Computed properties of Hf2Ti2SnS10 (C2/m)

The starting structure is that of HfS2 (P-3m1), with 1/5 of the Hf replaced by Sn and 2/5 of the Hf replaced by Ti in one ordered arrangement.

Structure relaxed by r2SCAN+D3(BJ) in the program VASP. Also run on that structure: the hybrid HSE06+D3(BJ) (VASP). Relaxed separately: rev-vdW-DF2 (VASP).

Computing times, on virtual CPUs of a shared AMD EPYC server
Method | k-points | One run
r2SCAN+D3(BJ) (VASP) | 7×3×7 | not given
r2SCAN+D3(BJ) (GPAW) | 7×3×7 | 56 min on 8 CPUs
rev-vdW-DF2 (VASP) | 7×3×7 | not given
GLLB-SC (GPAW) | 7×3×7 | 7.4 min on 6 CPUs
MS1 (VASP) | 7×3×7 | not given
HSE06+D3(BJ) (VASP) | 4×2×4 | not given
One run is the wall time to compute the 15-atom cell from scratch, at fixed geometry with those k-points, plus any analysis of its bands, orbitals and charges, which differs between methods.

The formation energy's elemental references include the S8 molecule.

The crystal is monoclinic (C2/m). Its primitive cell in POSCAR format:
Hf2Ti2SnS10
1.0
-3.5473 0 0
0 -8.4696 0.0354
1.7737 2.8182 10.586
S Ti Sn Hf
10 2 1 2
Direct
0.9162 0.4013 0.8324
0.4882 0.7821 0.9764
0.5118 0.2179 0.0236
0.0838 0.5987 0.1676
0.1191 0.0097 0.2383
0.6837 0.3815 0.3673
0.7153 0.8172 0.4306
0.2847 0.1828 0.5694
0.3163 0.6185 0.6327
0.8809 0.9903 0.7617
0.6052 0.8071 0.2103
0.3948 0.1929 0.7897
0 0 0
0.1976 0.5975 0.3951
0.8024 0.4025 0.6049

Property | r2SCAN+D3(BJ) | HSE06+D3(BJ) | rev-vdW-DF2
Band gap (eV) | 0.69 | 1.24 | 0.33
Formation energy (eV/atom) | −1.472 | n/a | −1.348
Volume per atom (Å³) | 21.23 | n/a | 21.09
Harmonic-mean hole mass (m_e) | 0.74 | n/a | 0.67

In r2SCAN+D3(BJ) the gap is indirect; the valence edge is mainly S p; the conduction edge is mainly Ti d.

At 0 K, the machine-learned potential PET-MAD-S 1.6+D3(BJ) finds no imaginary vibration in a supercell of 30 atoms.